BaGdFe4O7 (I-4)

This crystal was built from BaYbFe4O7 (I-4) by replacing Yb by La, then replacing La by Gd.

PBEsol: plane-wave DFT (VASP), gave the structure
MACE-MPA-0: machine-learned potential, relaxed for itself
r2SCAN: meta-GGA DFT (VASP), at the PBEsol geometry

Computing times, on virtual CPUs of a shared Intel Xeon server
Method | k-points | One run
PBEsol (VASP) | 6×6×6 | 19 min on 16 CPUs
r2SCAN (VASP) | 6×6×6 | 31 min on 16 CPUs
TASK (VASP) | 6×6×6 | 35 min on 16 CPUs
HSE06 (VASP) | 4×4×4 | 9.7 h on 16 CPUs
MACE-MPA-0 | n/a | under 1 s on 1 CPU
One run is the wall time to compute the 13-atom cell from scratch, at fixed geometry with those k-points, plus any analysis of its bands, orbitals and charges, which differs between methods.

A machine-learned potential finds that this structure, once disturbed, distorts and gains at least 23 meV per atom. PBEsol: Without U the 4f levels lie too near the Fermi level. r2SCAN: Without U the 4f levels lie too near the Fermi level. The density of states is a broadened average over interpolated bands, and can be 20% or more from the value at the Fermi level itself. The spins were started parallel, and another order may lie lower.

Method | Formation energy (eV/atom) | Spin moment per atom (μB) | Volume per atom (Å³) | Density of states within 0.4 eV of E_F (states/eV per atom)
PBEsol | −1.824 | 1.85 | 13.56 | 0.58
MACE-MPA-0 | n/a | n/a | 14.66 | n/a
r2SCAN | n/a | 1.85 | n/a | 0.38

It has no band gap in PBEsol, and the states at the Fermi level are mainly Fe d. PBEsol+DMFT in the program w2dynamics has no result, as its self-consistent loop didn't settle.

At 0 K, MACE-MPA-0 finds it unstable, with imaginary vibration at the zone centre (down to 31i cm⁻¹).

The crystal is tetragonal (I-4). Its primitive cell in POSCAR format:
BaGdFe4O7
1.0
-3.1091 3.1091 4.5605
3.1091 -3.1091 4.5605
3.1091 3.1091 -4.5605
O Fe Ba Gd
7 4 1 1
Direct
0.5 0.5 0
0.0007 0.5007 0.5
0.4993 0.9993 0.5
0.0227 0.024 0.6062
0.5835 0.9773 0.0014
0.4178 0.4165 0.3938
0.976 0.5822 0.9986
0.6299 0.3451 0.2456
0.6157 0.3701 0.7152
0.0995 0.3843 0.7544
0.6549 0.9005 0.2848
0 0 0
0.25 0.75 0.5